Na8Ag6Mn2O9 (P-3)

The starting structure is that of Na14Cd2O9 (P-3), with Cd replaced by Mn, and the Na on one of its sites replaced by Ag.

VASP relaxed the atoms and the lattice in PBE+U, with PBE PAW potentials (O, Na_pv, Mn_pv, Ag), a 520 eV cutoff, Gaussian smearing of 0.05 eV, U = 3.9 eV on Mn d and 4×4×3 k-points along the computed cell's own vectors. r2SCAN was run once at that geometry, with no U, from the same starting spins. The spins are collinear and spin–orbit coupling is left out, so no moment has an orbital part. An atom's moment is the part within a sphere round it, so the atoms' moments needn't add up to the cell's. In a test, such moments on V to Ni lay typically 0.2 to 0.4 μB from measured ordered moments. In a test, a search of spin orders like the one below ended with antiparallel spins for three in four known antiferromagnets, and with parallel ones for seven in eight ferromagnets.

Computing times, on virtual CPUs of a shared server
Method | k-points | Work | Runs | Total CPU time
PBE+U (VASP) | 4×4×3 | 1 cell of 25 atoms, relaxed | 6 | 1.8 h
r2SCAN (VASP) | 4×4×3 | 1 cell of 25 atoms, fixed geometry | 1 | 53 min
A total includes any relaxation, mostly from another method's geometry, and further runs for band edges, spin states, other properties or references, whose cells and meshes can differ.

A machine-learned potential finds that the relaxed structure, once disturbed, distorts and gains about 53 meV per atom or more. The PBE+U formation energy is against the pure elements, each relaxed by the same method but with no U on Mn. It includes the fitted corrections of Wang et al. (2021) that the Materials Project uses: −0.687 eV for each O and −1.668 eV for each Mn. In a test on known compounds, such values lay typically 0.05 eV per atom from measured enthalpies, and over 0.18 in one case of ten. It doesn't show whether the crystal is stable against other compounds.

Net spin moment of the 25-atom cell: PBE+U gives 0.00 μB, r2SCAN gives 0.00 μB
Formation energy: PBE+U gives −1.089 eV/atom
Volume: PBE+U gives 15.16 Å³ per atom

In PBE+U the state given has antiparallel spins that cancel, and a gap at the computed k-points. Its spins started with sizes of 5 μB on Mn. The crystal was first relaxed from a start with parallel spins, and one other pattern of signs was then tried at that geometry. That lay 7 meV per atom of Mn below the first state, so it was relaxed in its turn and is the one given. The first had parallel spins, with a net moment of 9.96 μB for this cell. So small a difference leaves the true order open. The relaxation kept the symmetry of the atoms and their starting spins. Any distortions of under 0.02 Å were then averaged out.

The crystal is trigonal (P-3). Its 25-atom cell in fractional coordinates:
a, b, c = 6.779, 6.779, 9.525 Å; α, β, γ = 90°, 90°, 120°
O 0.3024 0.9471 0.3244
O 0.6447 0.6976 0.3244
O 0.0529 0.3553 0.3244
O 0.6976 0.0529 0.6756
O 0.3553 0.3024 0.6756
O 0.9471 0.6447 0.6756
O 0 0 0
O 0.6667 0.3333 0.9559
O 0.3333 0.6667 0.0441
Na 0.3122 0.364 0.9109
Na 0.9482 0.3122 0.0891
Na 0.636 0.9482 0.9109
Na 0.0518 0.6878 0.9109
Na 0 0 0.2581
Na 0 0 0.7419
Na 0.6878 0.636 0.0891
Na 0.364 0.0518 0.0891
Mn 0.6667 0.3333 0.7389
Mn 0.3333 0.6667 0.2611
Ag 0.6895 0.1047 0.4053
Ag 0.1047 0.4152 0.5947
Ag 0.4152 0.3105 0.4053
Ag 0.8953 0.5848 0.4053
Ag 0.3105 0.8953 0.5947
Ag 0.5848 0.6895 0.5947

Spin moments in μB, in the same order of atoms:
PBE+U: −0.01 −0.01 −0.01 0.01 0.01 0.01 0.00 0.01 −0.01 0.00 0.00 0.00 0.00 0.00 0.00 0.00 0.00 4.49 −4.49 −0.01 0.01 −0.01 −0.01 0.01 0.01
r2SCAN: −0.03 −0.03 −0.03 0.03 0.03 0.03 0.00 0.04 −0.04 0.00 0.00 0.00 0.00 0.00 0.00 0.00 0.00 4.31 −4.31 −0.02 0.02 −0.02 −0.02 0.02 0.02